Relaxed structures from a DFT study of interstitial B in LiNbO3 (R3c)

They can include metastable forms and reference structures, such as a clean host or a free molecule. Learned potentials proposed many of the starting structures, and made any amorphous part.

A periodic cell (BLi16Nb16O48, charge +3), relaxed in r2SCAN:
81
Lattice="-5.1376 -8.8986 0 -10.2753 0 0 -5.1376 -2.9662 -9.2559" pbc="T T T"
Li -12.822 -7.439 -9.2
Li -10.234 -3.008 -9.233
Nb -17.815 -10.35 -8.623
Nb -15.41 -6.042 -8.614
Nb -12.879 -10.395 -8.505
Nb -10.308 -5.897 -8.541
Li -10.34 -8.797 -8.272
O -17.285 -8.828 -7.667
O -12.182 -8.838 -7.66
O -9.275 -7.283 -7.69
O -14.698 -4.4 -7.702
O -9.627 -4.367 -7.651
O -14.54 -10.578 -7.625
O -14.46 -7.289 -7.616
O -11.957 -6.146 -7.63
O -6.823 -6.048 -7.608
O -11.894 -2.843 -7.612
O -6.693 -2.831 -7.576
O -9.346 -10.319 -7.407
Li -15.401 -8.918 -6.862
Li -12.793 -4.497 -6.911
Li -7.807 -4.386 -6.944
Nb -7.669 -7.275 -6.32
Nb -5.145 -3.304 -6.312
B -9.556 -9.764 -6.172
Nb -12.805 -7.441 -6.181
Nb -10.306 -2.982 -6.198
O -10.682 -10.247 -5.478
O -8.752 -8.905 -5.476
O -16.106 -10.339 -5.314
O -13.848 -8.796 -5.337
O -16.38 -7.63 -5.33
O -13.541 -5.894 -5.341
O -8.452 -5.922 -5.294
O -6.158 -4.447 -5.287
O -11.298 -4.34 -5.322
O -13.785 -3.171 -5.34
O -8.601 -3.193 -5.333
O -11.19 -7.594 -5.216
Li -15.393 -6.038 -4.601
Li -10.317 -5.926 -4.64
Li -7.749 -1.51 -4.647
Li -12.798 -1.554 -4.49
Nb -15.437 -8.933 -3.91
Nb -12.867 -4.471 -3.899
Nb -7.756 -4.44 -3.865
Nb -10.331 -8.841 -3.78
O -11.993 -9.085 -2.977
O -6.829 -9.102 -3.019
O -14.759 -7.362 -3.049
O -9.554 -7.343 -2.975
O -11.885 -5.823 -2.982
O -6.794 -5.832 -2.985
O -9.444 -4.605 -2.983
O -4.283 -4.639 -3.022
O -12.205 -2.918 -3.024
O -7.041 -2.913 -3.034
O -9.292 -1.365 -2.993
O -4.172 -1.337 -3.015
Li -10.342 -2.916 -2.36
Li -7.703 -7.463 -2.251
Li -12.907 -7.398 -2.346
Li -5.144 -2.951 -2.301
Nb -5.186 -5.946 -1.686
Nb -10.251 -5.894 -1.618
Nb -7.765 -1.487 -1.553
Nb -2.592 -1.494 -1.578
O -8.372 -8.834 -0.686
O -11.264 -7.324 -0.711
O -8.651 -6.107 -0.66
O -11.034 -4.419 -0.659
O -8.721 -2.903 -0.695
O -3.605 -2.843 -0.719
O -11.185 -1.695 -0.715
O -6.071 -1.683 -0.707
O -13.574 -8.877 -0.622
O -6.133 -7.263 -0.639
O -13.837 -6.176 -0.637
O -5.806 -4.465 -0.636
Li -15.485 -8.94 -0.138
Li -2.691 -4.467 -0.066

A periodic cell (BLi16Nb16O48, charge +1), relaxed in r2SCAN:
81
Lattice="-5.1376 -8.8986 0 -10.2753 0 0 -5.1376 -2.9662 -9.2559" pbc="T T T"
Li -12.854 -7.427 -9.23
Nb -17.984 -10.381 -8.604
Nb -12.866 -10.294 -8.579
Nb -10.355 -6.016 -8.576
Nb -15.315 -5.948 -8.569
O -6.889 -5.966 -7.858
O -6.806 -2.99 -7.86
O -9.447 -4.393 -7.842
O -9.392 -10.602 -7.719
O -17.327 -8.821 -7.713
O -11.823 -2.831 -7.712
O -14.491 -10.5 -7.618
O -12.142 -8.806 -7.636
O -14.412 -7.326 -7.623
O -9.341 -7.305 -7.631
O -11.981 -6.077 -7.609
O -14.695 -4.435 -7.62
Li -15.439 -8.902 -6.924
Li -10.266 -8.929 -6.925
Li -12.829 -4.416 -6.916
Li -7.708 -4.452 -6.683
Nb -7.727 -7.383 -6.287
Nb -10.227 -2.974 -6.304
Nb -5.153 -2.998 -6.276
Nb -12.844 -7.423 -6.197
O -16.061 -10.343 -5.414
O -10.948 -10.334 -5.406
O -8.692 -8.749 -5.417
O -16.334 -7.613 -5.387
O -8.384 -5.85 -5.383
O -11.27 -4.278 -5.369
O -6.153 -4.341 -5.38
O -8.576 -3.171 -5.379
O -13.768 -3.141 -5.404
O -13.829 -8.784 -5.311
O -11.161 -7.594 -5.314
O -13.532 -5.874 -5.304
Li -17.969 -10.375 -5.203
Li -5.16 -5.955 -4.63
Li -10.277 -5.905 -4.632
Li -7.684 -1.494 -4.63
Nb -15.413 -8.945 -3.948
Nb -10.249 -8.872 -3.939
Nb -12.869 -4.446 -3.942
Nb -7.709 -4.448 -3.88
O -6.871 -9.27 -3.1
O -9.576 -7.332 -3.063
O -4.281 -4.629 -3.057
O -12.294 -2.773 -3.089
O -9.257 -1.395 -3.067
O -3.955 -1.322 -3.114
O -11.9 -9.119 -3.047
O -14.801 -7.388 -3.043
O -11.847 -5.752 -3.036
O -6.752 -5.848 -3.042
O -9.399 -4.588 -3.042
O -6.972 -2.923 -3.043
B -2.571 -1.49 -2.74
Li -7.716 -7.589 -2.276
Li -12.851 -7.426 -2.34
Li -10.419 -2.868 -2.276
Li -4.985 -2.892 -2.276
Nb -10.264 -5.91 -1.628
Nb -5.162 -5.932 -1.647
Nb -7.698 -1.511 -1.632
O -13.499 -8.851 -0.765
O -11.279 -7.271 -0.764
O -13.762 -6.139 -0.764
O -8.51 -8.701 -0.697
O -6.144 -7.286 -0.735
O -8.598 -6.063 -0.703
O -10.952 -4.392 -0.725
O -5.872 -4.414 -0.696
O -3.624 -3.006 -0.683
O -8.655 -2.882 -0.701
O -6.027 -1.679 -0.739
O -10.99 -1.641 -0.705
Nb -2.568 -1.483 -0.229
Li -10.36 -8.872 -0.068
Li -15.348 -8.843 -0.072
Li -12.835 -4.536 -0.06

A periodic cell (BLi16Nb16O48, charge -1), relaxed in r2SCAN:
81
Lattice="-5.1376 -8.8986 0 -10.2753 0 0 -5.1376 -2.9662 -9.2559" pbc="T T T"
Li -15.38 -3.027 -9.251
Nb -17.985 -10.39 -8.677
Nb -12.867 -10.438 -8.575
Nb -15.385 -5.997 -8.608
Nb -10.262 -6.01 -8.564
O -9.424 -10.552 -7.69
O -14.564 -10.541 -7.653
O -11.993 -6.095 -7.655
O -6.829 -6.128 -7.655
O -11.919 -2.889 -7.663
O -17.343 -8.919 -7.57
O -12.22 -8.876 -7.595
O -14.453 -7.333 -7.638
O -9.299 -7.334 -7.611
O -14.811 -4.425 -7.588
O -9.662 -4.437 -7.559
O -6.76 -2.882 -7.619
Li -7.767 -4.497 -7.281
Li -12.93 -4.519 -6.986
Li -15.386 -8.907 -6.892
Li -10.316 -8.91 -6.932
Nb -10.383 -2.932 -6.408
Nb -7.623 -7.478 -6.331
Nb -12.806 -7.401 -6.306
Nb -5.045 -2.892 -6.346
O -10.966 -10.294 -5.364
O -13.711 -3.088 -5.369
O -8.572 -3.028 -5.41
O -16.119 -10.324 -5.304
O -13.853 -8.7 -5.277
O -8.697 -8.707 -5.25
O -16.301 -7.635 -5.322
O -11.18 -7.595 -5.348
O -8.426 -5.87 -5.301
O -13.539 -5.837 -5.339
O -11.238 -4.276 -5.225
O -5.962 -4.273 -5.035
Li -15.343 -6.122 -4.777
Li -12.796 -10.257 -4.733
Li -7.695 -10.339 -4.582
Li -10.359 -6.051 -4.59
Nb -8.073 -4.383 -4.202
Nb -15.366 -8.993 -3.966
Nb -10.244 -8.954 -3.999
Nb -12.771 -4.461 -4.024
B -5.79 -4.24 -3.573
O -6.547 -5.529 -3.134
O -4.454 -4.371 -3.074
O -6.708 -3.152 -3.073
O -9.221 -1.488 -3.08
O -11.968 -9.133 -3.047
O -6.786 -9.048 -2.99
O -14.772 -7.351 -2.992
O -9.686 -7.328 -3.003
O -11.931 -5.813 -2.993
O -9.472 -4.556 -2.982
O -4.12 -1.328 -2.995
O -12.236 -2.932 -2.938
Li -12.86 -7.483 -2.455
Li -7.784 -7.464 -2.335
Li -10.337 -2.961 -2.237
Li -4.982 -2.748 -2.045
Nb -7.66 -1.5 -1.675
Nb -2.496 -1.458 -1.653
Nb -10.258 -5.964 -1.613
Nb -5.139 -6.003 -1.605
O -8.562 -6.098 -0.755
O -13.514 -8.888 -0.745
O -8.408 -8.814 -0.703
O -6.121 -7.29 -0.665
O -13.706 -6.071 -0.748
O -10.998 -4.399 -0.701
O -8.683 -2.835 -0.679
O -11.125 -1.657 -0.71
O -6.017 -1.687 -0.725
O -11.231 -7.283 -0.63
O -5.808 -4.448 -0.641
O -3.567 -2.75 -0.608
Li -2.557 -4.376 -0.051
Li -5.116 -0.05 -0.093
Li -7.679 -4.461 -0.023

A periodic cell (BLi16Nb16O48, atomic moments summing to 0.9 μB), relaxed in r2SCAN:
81
Lattice="-5.1376 -8.8986 0 -10.2753 0 0 -5.1376 -2.9662 -9.2559" pbc="T T T"
Li -15.382 -3.029 -9.251
Nb -17.988 -10.396 -8.674
Nb -12.874 -10.418 -8.553
Nb -15.383 -5.999 -8.603
Nb -10.272 -5.998 -8.545
O -9.419 -10.55 -7.693
O -6.822 -6.13 -7.651
O -11.91 -2.886 -7.655
O -14.562 -10.538 -7.643
O -17.345 -8.915 -7.581
O -12.2 -8.862 -7.623
O -14.443 -7.334 -7.637
O -9.305 -7.321 -7.614
O -11.988 -6.094 -7.647
O -14.813 -4.425 -7.595
O -9.648 -4.421 -7.577
O -6.766 -2.866 -7.618
Li -7.752 -4.495 -7.285
Li -12.932 -4.511 -6.99
Li -15.394 -8.903 -6.899
Li -10.306 -8.907 -6.93
Nb -10.391 -2.934 -6.385
Nb -7.624 -7.485 -6.328
Nb -12.82 -7.404 -6.287
Nb -5.041 -2.891 -6.343
O -10.958 -10.295 -5.365
O -13.705 -3.095 -5.372
O -8.584 -3.032 -5.398
O -16.113 -10.326 -5.3
O -13.853 -8.72 -5.294
O -8.701 -8.708 -5.257
O -16.301 -7.643 -5.321
O -11.193 -7.599 -5.347
O -8.424 -5.873 -5.307
O -13.532 -5.847 -5.336
O -11.246 -4.289 -5.234
O -5.955 -4.269 -5.041
Li -15.354 -6.114 -4.795
Li -12.794 -10.273 -4.726
Li -7.699 -10.338 -4.587
Li -10.359 -6.054 -4.595
Nb -8.074 -4.394 -4.196
Nb -10.244 -8.954 -3.991
Nb -12.774 -4.449 -4.01
Nb -15.373 -8.981 -3.945
B -5.785 -4.236 -3.579
O -6.538 -5.525 -3.137
O -4.448 -4.368 -3.08
O -6.708 -3.149 -3.08
O -9.232 -1.473 -3.075
O -11.966 -9.139 -3.048
O -6.781 -9.049 -2.985
O -14.756 -7.344 -3.013
O -9.69 -7.324 -3.008
O -11.941 -5.801 -2.989
O -9.475 -4.558 -2.986
O -4.11 -1.324 -2.989
O -12.227 -2.923 -2.949
Li -12.853 -7.48 -2.455
Li -7.798 -7.467 -2.333
Li -10.332 -2.961 -2.234
Li -4.989 -2.748 -2.049
Nb -7.66 -1.504 -1.667
Nb -10.26 -5.963 -1.609
Nb -5.151 -6.007 -1.598
Nb -2.506 -1.46 -1.632
O -13.718 -6.08 -0.751
O -8.565 -6.107 -0.751
O -13.513 -8.893 -0.743
O -8.398 -8.815 -0.694
O -6.128 -7.305 -0.689
O -10.995 -4.401 -0.701
O -8.685 -2.84 -0.687
O -11.135 -1.658 -0.708
O -6.018 -1.692 -0.716
O -11.235 -7.287 -0.636
O -5.795 -4.448 -0.641
O -3.565 -2.763 -0.617
Li -2.559 -4.39 -0.052
Li -5.117 -0.045 -0.1
Li -7.682 -4.459 -0.033

A periodic cell (BLi16Nb16O48, charge +2, atomic moments summing to 0.9 μB), relaxed in r2SCAN:
81
Lattice="-5.1376 -8.8986 0 -10.2753 0 0 -5.1376 -2.9662 -9.2559" pbc="T T T"
Li -12.833 -7.439 -9.199
Li -10.242 -2.998 -9.224
Nb -17.839 -10.386 -8.635
Nb -15.422 -6.055 -8.628
Nb -12.883 -10.392 -8.509
Nb -10.307 -5.89 -8.54
Li -10.336 -8.796 -8.27
O -12.175 -8.839 -7.661
O -9.29 -7.276 -7.692
O -14.683 -4.373 -7.698
O -14.541 -10.574 -7.623
O -17.323 -8.833 -7.643
O -14.445 -7.293 -7.618
O -11.955 -6.139 -7.629
O -6.83 -6.041 -7.607
O -9.617 -4.367 -7.65
O -11.887 -2.861 -7.607
O -6.701 -2.831 -7.58
O -9.368 -10.308 -7.391
Li -15.42 -8.913 -6.879
Li -12.804 -4.495 -6.914
Li -7.801 -4.4 -6.929
Nb -7.644 -7.299 -6.356
Nb -5.14 -3.303 -6.325
B -9.58 -9.756 -6.156
Nb -12.819 -7.443 -6.185
Nb -10.311 -2.98 -6.2
O -10.699 -10.248 -5.462
O -8.783 -8.9 -5.45
O -16.116 -10.346 -5.31
O -13.848 -8.805 -5.337
O -16.36 -7.64 -5.332
O -13.546 -5.895 -5.336
O -8.441 -5.905 -5.29
O -6.146 -4.444 -5.291
O -11.291 -4.348 -5.318
O -13.777 -3.172 -5.331
O -8.602 -3.179 -5.343
O -11.201 -7.589 -5.222
Li -15.401 -6.037 -4.604
Li -10.301 -5.933 -4.643
Li -7.761 -1.514 -4.612
Li -12.806 -1.555 -4.491
Nb -15.444 -8.924 -3.913
Nb -12.863 -4.473 -3.901
Nb -7.776 -4.472 -3.904
Nb -10.327 -8.839 -3.782
O -11.998 -9.062 -2.987
O -6.836 -9.098 -3.019
O -14.757 -7.362 -3.047
O -9.542 -7.347 -2.984
O -11.885 -5.828 -2.983
O -6.78 -5.835 -2.989
O -9.44 -4.588 -2.984
O -4.275 -4.637 -3.015
O -12.199 -2.919 -3.024
O -7.057 -2.905 -3.032
O -9.3 -1.362 -3
O -4.174 -1.342 -3.009
Li -7.7 -7.457 -2.252
Li -12.906 -7.401 -2.326
Li -5.159 -2.953 -2.312
Li -10.332 -2.922 -2.345
Nb -5.194 -5.943 -1.686
Nb -10.242 -5.898 -1.631
Nb -7.744 -1.517 -1.58
Nb -2.591 -1.5 -1.574
O -8.379 -8.843 -0.682
O -8.623 -6.122 -0.675
O -11.025 -4.4 -0.669
O -8.703 -2.886 -0.689
O -3.596 -2.855 -0.72
O -11.183 -1.681 -0.721
O -6.048 -1.676 -0.716
O -13.558 -8.873 -0.646
O -11.254 -7.282 -0.648
O -6.124 -7.275 -0.64
O -13.845 -6.172 -0.637
O -5.816 -4.464 -0.636
Li -2.671 -4.479 -0.057
Li -10.324 -0.048 -0.141

A periodic cell (BLi16Nb16O48, charge +3), relaxed in r2SCAN:
81
Lattice="-5.1376 -8.8986 0 -10.2753 0 0 -5.1376 -2.9662 -9.2559" pbc="T T T"
Li -12.841 -7.396 -9.244
Li -10.226 -2.991 -9.218
Nb -17.888 -10.361 -8.617
Nb -15.482 -6.019 -8.617
Nb -12.839 -10.375 -8.513
Nb -10.291 -5.888 -8.525
O -17.268 -8.815 -7.657
O -12.176 -8.836 -7.651
O -14.422 -7.279 -7.685
O -9.253 -7.25 -7.669
O -14.652 -4.421 -7.682
O -14.519 -10.574 -7.638
O -9.38 -10.401 -7.633
O -11.945 -6.124 -7.634
O -6.78 -6.049 -7.591
O -9.621 -4.353 -7.649
O -11.897 -2.818 -7.64
O -6.68 -2.839 -7.627
Li -10.316 -8.735 -6.992
Li -7.752 -4.403 -7.03
Li -15.365 -8.91 -6.914
Li -12.734 -4.505 -6.882
Nb -4.871 -2.964 -6.605
Nb -7.704 -7.511 -6.282
Nb -12.895 -7.399 -6.237
Nb -10.288 -2.93 -6.193
O -8.755 -8.788 -5.359
O -13.934 -8.733 -5.376
O -11.207 -7.715 -5.356
O -8.447 -5.88 -5.358
O -13.716 -3.138 -5.38
O -16.13 -10.296 -5.338
O -16.363 -7.537 -5.306
O -13.523 -5.861 -5.336
O -11.282 -4.32 -5.348
O -8.625 -3.14 -5.28
O -6.076 -4.034 -5.139
O -5.888 -1.689 -5.102
Li -10.462 -5.994 -4.738
Li -13.095 -10.245 -4.609
Li -5.121 -5.873 -4.563
Li -2.589 -1.485 -4.584
B -6.222 -2.83 -4.426
Nb -7.923 -4.678 -3.975
Nb -15.463 -8.847 -3.905
Nb -10.269 -8.839 -3.863
Nb -12.845 -4.42 -3.895
O -6.869 -2.905 -3.217
O -9.255 -1.311 -3.054
O -6.837 -9.06 -3.006
O -11.95 -9.048 -3.008
O -14.768 -7.327 -3.021
O -9.573 -7.302 -3.022
O -11.844 -5.801 -3.036
O -6.769 -5.788 -3.017
O -4.256 -4.611 -3.026
O -12.174 -2.885 -3.026
O -4.162 -1.342 -3.01
O -9.448 -4.543 -2.939
Li -12.892 -7.366 -2.399
Li -10.29 -2.849 -2.336
Li -7.695 -7.431 -2.221
Li -5.065 -2.973 -2.123
Nb -10.286 -5.929 -1.595
Nb -5.151 -5.894 -1.583
Nb -2.595 -1.469 -1.594
Nb -7.731 -1.431 -1.587
O -8.697 -2.843 -0.784
O -13.559 -8.843 -0.667
O -8.381 -8.831 -0.693
O -11.271 -7.323 -0.708
O -6.166 -7.26 -0.724
O -13.747 -6.116 -0.721
O -8.651 -6.106 -0.687
O -11.03 -4.411 -0.668
O -5.829 -4.364 -0.709
O -3.584 -2.829 -0.712
O -11.168 -1.677 -0.728
O -6.049 -1.663 -0.729
Li -15.484 -8.886 -0.337
Li -2.677 -4.436 -0.042

A periodic cell (BLi16Nb16O48, atomic moments summing to 0.9 μB), relaxed in r2SCAN:
81
Lattice="-5.1376 -8.8986 0 -10.2753 0 0 -5.1376 -2.9662 -9.2559" pbc="T T T"
Nb -12.801 -10.408 -8.592
Nb -18.019 -10.35 -8.56
Nb -10.289 -6.01 -8.584
Nb -15.42 -5.927 -8.021
O -14.523 -10.553 -7.681
O -17.306 -8.797 -7.66
O -12.008 -6.118 -7.667
O -6.704 -2.895 -7.673
O -11.876 -2.815 -7.684
O -9.399 -10.51 -7.619
O -12.16 -8.88 -7.577
O -14.413 -7.444 -7.598
O -9.331 -7.335 -7.62
O -6.97 -6.068 -7.618
O -9.66 -4.436 -7.639
O -14.62 -4.271 -7.641
Li -10.295 -8.921 -6.97
Li -15.437 -8.961 -6.896
Li -12.783 -4.424 -6.912
Li -7.792 -4.441 -6.89
Nb -10.246 -2.947 -6.381
Nb -7.758 -7.452 -6.203
Nb -12.778 -7.449 -6.249
Nb -5.15 -2.925 -6.227
O -16.319 -7.577 -5.361
O -13.561 -5.876 -5.373
O -16.076 -10.342 -5.3
O -11.004 -10.293 -5.325
O -8.696 -8.838 -5.3
O -13.808 -8.731 -5.274
O -11.115 -7.547 -5.298
O -8.418 -5.904 -5.33
O -6.153 -4.324 -5.341
O -11.291 -4.232 -5.289
O -8.65 -3.163 -5.326
O -13.788 -3.123 -5.321
Li -10.272 -5.837 -4.672
Li -5.137 -5.942 -4.562
Li -12.81 -1.547 -4.645
Li -7.762 -1.491 -4.648
Nb -15.425 -8.888 -3.958
Nb -10.292 -8.897 -3.953
Nb -12.871 -4.518 -3.977
Nb -7.665 -4.467 -3.926
Li -10.324 -2.978 -3.632
O -9.409 -4.633 -3.105
O -12.221 -2.917 -3.067
O -9.287 -1.376 -3.086
O -11.969 -9.065 -3.012
O -6.812 -9.063 -3.006
O -14.751 -7.351 -2.992
O -9.56 -7.386 -2.97
O -11.87 -5.817 -3.022
O -6.732 -5.844 -3.025
O -4.29 -4.617 -3.029
O -7.05 -2.936 -3.009
O -4.194 -1.381 -3.006
Li -12.866 -7.374 -2.283
Li -7.651 -7.442 -2.274
Li -5.183 -3.001 -2.294
Nb -10.209 -5.986 -1.688
Nb -2.643 -1.51 -1.715
Nb -7.701 -1.397 -1.671
Nb -5.108 -5.921 -1.635
B -10.27 -2.953 -0.961
O -8.87 -2.857 -0.856
O -11.069 -1.802 -0.879
O -10.87 -4.218 -0.845
O -8.348 -8.871 -0.703
O -13.559 -8.788 -0.704
O -6.115 -7.265 -0.669
O -11.276 -7.2 -0.696
O -13.726 -6.061 -0.708
O -8.581 -6.096 -0.705
O -5.876 -4.397 -0.71
O -3.582 -2.841 -0.676
O -6.103 -1.684 -0.71
Li -10.282 -8.898 -0.013
Li -12.801 -4.414 -0.001
Li -7.74 -4.427 -0.015
Li -10.272 -0.031 -0.014

A periodic cell (BLi16Nb16O48, charge -1), relaxed in r2SCAN:
81
Lattice="-5.1376 -8.8986 0 -10.2753 0 0 -5.1376 -2.9662 -9.2559" pbc="T T T"
Li -12.805 -7.345 -9.253
Li -7.82 -7.192 -8.947
Nb -17.878 -10.459 -8.628
Nb -12.768 -10.449 -8.619
Nb -10.276 -5.972 -8.617
Nb -15.374 -5.93 -8.567
O -14.477 -10.586 -7.656
O -9.36 -10.579 -7.735
O -14.468 -7.369 -7.723
O -12.005 -6.135 -7.699
O -6.821 -6.114 -7.676
O -6.686 -2.954 -7.704
O -17.343 -8.878 -7.593
O -12.165 -8.913 -7.557
O -9.292 -7.293 -7.643
O -14.705 -4.486 -7.59
O -9.649 -4.428 -7.59
O -11.855 -2.876 -7.639
Li -15.385 -8.956 -6.972
Li -10.224 -8.923 -7.043
Li -12.806 -4.517 -7.033
Li -7.748 -4.531 -7.011
Nb -5.145 -2.925 -6.384
Nb -7.635 -7.454 -6.26
Nb -12.772 -7.441 -6.32
Nb -10.217 -2.959 -6.309
O -16.101 -10.305 -5.378
O -10.987 -10.309 -5.392
O -13.522 -5.86 -5.374
O -8.367 -5.86 -5.368
O -13.711 -3.057 -5.406
O -13.842 -8.717 -5.297
O -8.693 -8.73 -5.287
O -16.28 -7.551 -5.315
O -11.174 -7.543 -5.302
O -11.217 -4.3 -5.252
O -6.087 -4.254 -5.274
O -8.552 -3.111 -5.341
Li -10.199 -5.917 -4.779
Li -12.845 -10.334 -4.659
Li -15.363 -5.925 -4.715
Li -17.926 -10.311 -4.644
Nb -12.928 -4.353 -4.18
Nb -7.683 -4.44 -4.063
Nb -15.375 -8.958 -4.003
Nb -10.278 -9.014 -4.033
O -11.98 -9.14 -3.055
O -6.813 -9.109 -3.061
O -4.268 -4.61 -3.083
O -9.298 -1.413 -3.051
O -14.754 -7.406 -2.957
O -9.599 -7.428 -2.988
O -6.743 -5.857 -3.036
O -9.415 -4.677 -3.046
O -12.217 -2.943 -3.002
O -4.169 -1.394 -3.036
O -7.052 -2.983 -2.934
O -12.06 -5.795 -2.797
Li -12.901 -7.601 -2.474
Li -7.632 -7.552 -2.385
Li -10.292 -3.003 -2.414
Li -5.126 -2.988 -2.293
Nb -5.219 -5.903 -1.811
Nb -9.985 -6.057 -1.738
Nb -7.68 -1.513 -1.689
Nb -2.511 -1.503 -1.696
B -12.376 -5.357 -1.504
O -13.501 -5.81 -0.866
O -11.382 -4.603 -0.887
O -13.511 -8.782 -0.768
O -8.346 -8.793 -0.762
O -11.185 -7.253 -0.674
O -8.463 -6.044 -0.685
O -5.806 -4.392 -0.727
O -8.787 -2.853 -0.72
O -11.163 -1.713 -0.717
O -6.065 -1.645 -0.695
O -6.029 -7.221 -0.627
O -3.591 -2.755 -0.647
Li -15.348 -8.868 -0.134
Li -5.047 -0.029 -0.045

A periodic cell (BLi16Nb16O48, charge -1), relaxed in r2SCAN:
81
Lattice="-5.1376 -8.8986 0 -10.2753 0 0 -5.1376 -2.9662 -9.2559" pbc="T T T"
Li -10.252 -2.961 -9.235
Li -5.13 -2.931 -9.134
Nb -12.808 -10.363 -8.566
Nb -10.253 -5.958 -8.553
Nb -17.962 -10.406 -8.483
Nb -15.371 -5.922 -8.526
O -14.526 -10.596 -7.708
O -9.257 -7.308 -7.687
O -11.936 -6.103 -7.656
O -6.809 -6.133 -7.685
O -9.536 -4.429 -7.668
O -11.804 -2.902 -7.683
O -9.359 -10.624 -7.618
O -17.264 -8.887 -7.585
O -12.172 -8.825 -7.634
O -14.425 -7.319 -7.618
O -14.694 -4.434 -7.586
O -6.768 -2.818 -7.579
Li -10.234 -8.964 -6.972
Li -15.392 -8.971 -6.938
Li -12.767 -4.438 -6.944
Li -7.665 -4.444 -6.914
Nb -10.208 -2.989 -6.262
Nb -12.881 -7.359 -6.249
Nb -7.669 -7.364 -6.233
Nb -5.166 -3.001 -6.139
O -15.984 -10.311 -5.391
O -11.01 -10.188 -5.42
O -8.727 -8.713 -5.399
O -13.542 -5.798 -5.385
O -6.185 -4.488 -5.399
O -11.244 -4.317 -5.383
O -13.454 -2.802 -5.373
O -13.796 -8.728 -5.295
O -16.31 -7.602 -5.284
O -11.178 -7.484 -5.304
O -8.443 -5.892 -5.339
O -8.559 -3.165 -5.328
Li -17.786 -10.064 -4.824
Li -10.293 -5.834 -4.559
Li -7.686 -1.513 -4.635
Li -5.126 -5.931 -4.545
B -4.094 -2.698 -4.237
Nb -10.375 -8.792 -4.049
Nb -12.825 -4.336 -3.963
Nb -15.366 -8.943 -3.89
Nb -7.657 -4.497 -3.909
O -4.144 -1.57 -3.368
O -6.834 -9.147 -3.09
O -11.944 -9.103 -3.012
O -9.559 -7.455 -2.981
O -6.709 -5.873 -3.004
O -11.822 -5.829 -2.955
O -9.343 -4.688 -3.035
O -6.999 -2.963 -3.001
O -9.251 -1.432 -3.027
O -14.712 -7.516 -2.895
O -4.197 -4.959 -2.916
O -11.987 -2.959 -2.938
Li -10.162 -3.056 -2.295
Li -12.825 -7.377 -2.235
Li -7.709 -7.447 -2.246
Li -5.172 -3.121 -2.199
Nb -10.338 -5.957 -1.62
Nb -5.103 -5.952 -1.567
Nb -7.686 -1.483 -1.591
Nb -2.486 -1.523 -1.618
O -8.402 -8.921 -0.774
O -3.577 -2.876 -0.798
O -13.523 -8.897 -0.674
O -6.154 -7.387 -0.699
O -11.282 -7.333 -0.694
O -8.605 -6.151 -0.719
O -10.922 -4.402 -0.683
O -5.84 -4.407 -0.675
O -8.698 -2.86 -0.698
O -6.003 -1.677 -0.73
O -13.748 -6.155 -0.586
O -11.167 -1.626 -0.64
Li -12.823 -4.46 -0.013
Li -7.716 -4.499 -0.041
